Monoclinic SrNiP6 from first principles

SrNiP6 was derived from SrPdP6 (C2/m) by replacing Pd by Ni.

Structure relaxed by r2SCAN in the program VASP. Also run on that structure: the hybrid HSE06 (VASP). Relaxed separately: PBEsol (Quantum ESPRESSO) and the machine-learned potential PET-OMat-S.

Computing times, on virtual CPUs of a shared Intel Xeon server
Method | k-points | One run
r2SCAN (VASP) | 8×8×8 | not given
PBEsol (Quantum ESPRESSO) | 8×8×8 | 3.6 min on 8 CPUs
HSE06 (VASP) | 4×4×4 | not given
PET-OMat-S | n/a | under 1 s on 1 CPU
PBEsol+DMFT (w2dynamics) | 6×6×6 | not given
One run is the wall time to compute the 8-atom cell from scratch, at fixed geometry with those k-points, plus any analysis of its bands, orbitals and charges, which differs between methods. DMFT's k-points and times are for primitive cells, which can have fewer atoms, and one run covers its bands and all the iterations of its loop.

The properties listed below are for a state with no moment on Ni. The formation energy's elemental references include orthorhombic P. The density of states is a broadened average over interpolated bands, and can be 20% or more from the value at the Fermi level itself.

The crystal is monoclinic (C2/m). Its primitive cell in fractional coordinates:
a, b, c = 5.566, 5.566, 5.985 Å; α, β, γ = 110.46°, 110.46°, 92.44°
P 0.4873 0.4873 0.8055
P 0.5127 0.5127 0.1945
P 0.9432 0.5631 0.333
P 0.0568 0.4369 0.667
P 0.4369 0.0568 0.667
P 0.5631 0.9432 0.333
Sr 0 0 0
Ni 0 0 0.5

At 0 K, PET-OMat-S finds no imaginary vibration in a supercell of 64 atoms.

Property | Method and value
Band gap (eV) | r2SCAN gives 0.16, HSE06 gives 0.48, PBEsol gives 0.00
Formation energy (eV/atom) | r2SCAN gives −0.421, PBEsol gives −0.382, PET-OMat-S gives −0.369
Volume per atom (Å³) | r2SCAN gives 19.98, PBEsol gives 18.92, PET-OMat-S gives 20.41
Bulk modulus (GPa) | PET-OMat-S gives 45
Density of states at E_F (states/eV per atom) | PBEsol gives 0.09

Dynamical mean-field theory (PBEsol+DMFT in w2dynamics; U = 8.5 eV and J = 0.93 eV on Ni d; a static U of 2 eV on P p) describes the paramagnet at 600 K. Such results depend on U and J, and some true Mott insulators stay metals. The paramagnet is a semimetal, or has a gap too narrow to survive at this temperature. It has no large unscreened d moment.